Computed properties of RbTlGeCl5Br (Imm2)

RbTlGeCl5Br was derived from Rb2GeCl5Br (I4mm) by replacing 50% of the Rb by Tl in an ordered pattern.

Method
Structure relaxed by HSE06 in our DFT code. Also run on that structure: PBEsol+SOC (VASP). Relaxed separately: r2SCAN (our DFT code).

Computing times, on virtual CPUs of a shared AMD EPYC server
Method | k-points | One run
HSE06 (our DFT code) | 5×5×5 | 92 s on 4 CPUs
r2SCAN (our DFT code) | 5×5×5 | 96 s on 1 CPU
PBEsol+SOC (VASP) | 5×5×5 | not given
LAK (VASP) | 5×5×5 | not given
MVS (VASP) | 5×5×5 | not given
B3PW91 (VASP) | 3×3×3 | not given
One run is the wall time to compute the 9-atom cell from scratch, at fixed geometry with those k-points, plus any analysis of its bands, orbitals and charges, which differs between methods. Semilocal runs correct the energies, forces and stresses of B3PW91 (VASP) for a coarse k-mesh, and a single run's time leaves them out.

The formation energy's elemental references include the Br2 molecule.

Structure
The crystal is orthorhombic (Imm2). Its primitive cell in JSON:
{"lattice_angstrom": [[-3.5717, 3.6137, 5.1042], [3.5717, -3.6137, 5.1042], [3.5717, 3.6137, -5.1042]], "species": ["Cl", "Cl", "Cl", "Cl", "Cl", "Ge", "Br", "Tl", "Rb"], "fractional": [[0.9767, 0.9767, 0.0], [0.9759, 0.5228, 0.9977], [0.9759, 0.9783, 0.4532], [0.5251, 0.9783, 0.0023], [0.5251, 0.5228, 0.5468], [0.7517, 0.7517, 0.0], [0.5085, 0.5085, 0.0], [0.4987, 0.9987, 0.5], [0.0008, 0.5008, 0.5]]}

Ge has 1 Br at 2.48 and 5 Cl at 2.30 Å.

Properties
Property | HSE06 | r2SCAN | PBEsol+SOC
Band gap (eV) | 3.00 | 1.97 | 1.74
Formation energy (eV/atom) | −1.206 | −1.333 | n/a
Volume per atom (Å³) | 29.28 | 27.83 | n/a
Harmonic-mean electron mass (m_e) | n/a | 0.488 | n/a

In HSE06 the gap is nearly direct.

Stability
At 0 K, HSE06 finds no imaginary vibration at the zone centre, though PBEsol in our DFT code finds a vibration that is very soft or unstable.